Crystal record: YInF6 (P4/mmm)

YInF6 was built from YScF6 (C2; itself made from ScF3 by substitution) by replacing Sc by In.

Our DFT code relaxed the cell in r2SCAN, with our DFT code's soft PAW datasets, plane waves to 500 eV, Gaussian smearing of 0.02 eV. That geometry also served for G0W0@PBEsol (VASP). A copy was also relaxed with PBEsol (our DFT code).

Computing times, on virtual CPUs of a shared Intel Xeon (Granite Rapids) server
Method | k-points | One run
r2SCAN (our DFT code) | 6×6×3 | 40 s on 1 CPU
r2SCAN (GPAW) | 6×6×3 | not given
PBEsol (our DFT code) | 6×6×3 | 19 s on 1 CPU
r2SCAN+SOC (our DFT code) | 6×6×3 | 82 s on 2 CPUs
HSE06@PBE (GPAW) | 3×3×2 | not given
G0W0@PBEsol (VASP) | 3×3×1 | not given
One run is the wall time to compute the 8-atom cell from scratch, at fixed geometry with those k-points, plus any analysis of its bands, orbitals and charges, which differs between methods.

A machine-learned potential finds that this structure, once disturbed, distorts and gains at least 17 meV per atom. The G0W0@PBEsol k-mesh misses a band edge, which was reached by a step of 0.14 eV along the r2SCAN bands.

The crystal is tetragonal (P4/mmm). Its primitive cell in fractional coordinates:
a, b, c = 4.255, 4.255, 8.47 Å; α, β, γ = 90°, 90°, 90°
F 0 0 0.2578
F 0 0.5 0
F 0.5 0 0.5
F 0 0 0.7422
F 0 0.5 0.5
F 0.5 0 0
In 0 0 0.5
Y 0 0 0

Y has 6 F at 2.13 to 2.18 Å; In has 6 F at 2.05 to 2.13 Å.

Property | r2SCAN | G0W0@PBEsol | PBEsol
Band gap (eV) | 5.36 | 8.31 | 4.38
Formation energy (eV/atom) | −3.574 | n/a | −3.282
Volume per atom (Å³) | 19.17 | n/a | 19.07
Mean static permittivity | n/a | n/a | 6.6
Bulk modulus (GPa) | n/a | n/a | 83
Harmonic-mean electron mass (m_e) | 0.589 | n/a | 0.569

In r2SCAN the gap is indirect; the valence edge is mainly F p; the conduction edge is mainly In s.

At 0 K, PBEsol finds no imaginary vibration at the zone centre, though the machine-learned potential PET-MAD-S 1.6 finds it unstable, with imaginary vibration in a supercell of 32 atoms (down to 81i cm⁻¹).